Crystal record: Ta2ZrMoP4 (P3m1)

Ta2ZrMoP4 was modelled from Ta2NbMoP4 (P3m1; itself made from MoP by substitution) by replacing Nb by Zr.

Structure relaxed by r2SCAN in a DFT program. Relaxed separately: the hybrid HSE06, PBEsol and the machine-learned potential PET-MAD-S 1.6.

Computing times, on virtual CPUs of a shared AMD EPYC server
Method | k-points | One run
r2SCAN | 13×13×3 | 59 s on 1 CPU
PBEsol | 13×13×3 | 32 s on 1 CPU
r2SCAN+SOC | 13×13×3 | 2.1 min on 1 CPU
HSE06 | 11×11×3 | 52 s on 6 CPUs
PET-MAD-S 1.6 | n/a | under 1 s on 1 CPU
PBEsol+DMFT (w2dynamics) | 12×12×2 | not given
One run is the wall time to compute the 8-atom cell from scratch, at fixed geometry with those k-points, plus any analysis of its bands, orbitals and charges, which differs between methods. DMFT's k-points and times are for primitive cells, which can have fewer atoms, and one run covers its bands and all the iterations of its loop.

The formation energy's elemental references include orthorhombic P. HSE06 tends to make a metal's bands too wide and its moments too large, so a GGA is often nearer to measurement. The density of states is a broadened average over interpolated bands, and can be 20% or more from the value at the Fermi level itself.

data_Ta2ZrMoP4
_symmetry_space_group_name_H-M 'P3m1'
_symmetry_Int_Tables_number 156
_cell_length_a 3.335
_cell_length_b 3.335
_cell_length_c 13.385
_cell_angle_alpha 90
_cell_angle_beta 90
_cell_angle_gamma 120
loop_
_atom_site_label
_atom_site_fract_x
_atom_site_fract_y
_atom_site_fract_z
P1 0.3333 0.6667 0.1351
P2 0.3333 0.6667 0.3802
P3 0.3333 0.6667 0.6264
P4 0.3333 0.6667 0.858
Zr1 0 0 0.999
Mo1 0 0 0.7431
Ta1 0 0 0.2556
Ta2 0 0 0.5026

Property | r2SCAN | HSE06 | PBEsol | PET-MAD-S 1.6
Formation energy (eV/atom) | −1.003 | −1.061 | −1.016 | −1.018
Volume per atom (Å³) | 16.11 | 15.87 | 15.72 | 16.02
Bulk modulus (GPa) | n/a | n/a | 196 | 155
Density of states at E_F (states/eV per atom) | 0.28 | 0.21 | 0.31 | n/a
Shear modulus (GPa) | n/a | n/a | 121 | 112
Debye temperature from elasticity (K) | n/a | n/a | 487 | 467
Highest phonon at Γ (cm⁻¹) | n/a | n/a | 413 | 401

It has no band gap in r2SCAN, and the states at the Fermi level are mainly Ta d and Zr d. It has none in HSE06 either. Dynamical mean-field theory (PBEsol+DMFT in w2dynamics; U = 3.2 eV and J = 0.53 eV on Mo d; a static U of 2 eV on P p) describes the paramagnet at 600 K. Such results depend on U and J, and some true Mott insulators stay metals. The paramagnet is a Fermi liquid. It has a mass enhancement of 1.0 and no large unscreened d moment.

At 0 K, r2SCAN finds no imaginary vibration in a supercell of 400 atoms.